Relaxed structures: Sc2Nb2BC

In Sc2Nb2BC, one C atom in 4 (next to 4 Nb and 2 Sc) was replaced by P or S. All runs used one cell of 24 atoms, in which the atoms and the lattice relaxed.

P substituting for C (next to 4 Nb and 2 Sc) in Sc2Nb2BC (Cm), 1 in 4, relaxed in PBE (VASP):
24
Lattice="0 -6.5328 0 1.8772 3.2664 5.3604 -9.5828 3.2664 5.4292" pbc="T T T"
Nb 0.266 0 1.894
Sc -0.062 -3.266 2.077
Nb -3.1 -4.926 2.163
Nb -3.1 -1.606 2.163
C -3.869 0 3.335
Sc -7.635 -3.266 4.644
Sc 1.08 -1.643 4.555
Sc -1.954 0 4.643
Sc 1.08 1.643 4.555
Sc -4.816 -1.544 4.729
Sc -4.816 1.544 4.729
Nb -2.055 -3.266 4.817
Nb -7.617 0 4.917
B -8.539 -1.613 6.099
B -2.916 -1.647 6.091
C -5.802 0 6.145
B -8.539 1.613 6.099
B -2.916 1.647 6.091
P -0.014 3.266 6.16
Nb -3.88 0 7.22
Nb -6.776 -1.507 7.409
Nb -6.776 1.507 7.409
Sc -3.979 3.266 7.5
C -7.608 0 8.672

S substituting for C (next to 4 Nb and 2 Sc) in Sc2Nb2BC (Cm), 1 in 4, relaxed in PBE (VASP):
24
Lattice="0 -6.5211 0 1.8869 3.2605 5.3548 -9.5426 3.2605 5.3925" pbc="T T T"
Nb 0.238 0 1.9
Nb -3.061 -4.924 2.125
Sc -0.053 -3.261 2.087
Nb -3.061 -1.597 2.125
C -3.844 0 3.31
Sc -7.601 -3.261 4.614
Sc 1.082 -1.635 4.564
Sc -1.933 0 4.618
Sc 1.082 1.635 4.564
Sc -4.784 -1.541 4.701
Sc -4.784 1.541 4.701
Nb -2.02 -3.261 4.797
Nb -7.581 0 4.893
B -8.511 -1.612 6.073
B -2.886 -1.648 6.069
C -5.772 0 6.117
B -8.511 1.612 6.073
B -2.886 1.648 6.069
S 0.004 3.261 6.133
Nb -3.856 0 7.193
Nb -6.744 -1.507 7.381
Nb -6.744 1.507 7.381
Sc -3.949 3.261 7.476
C -7.576 0 8.652
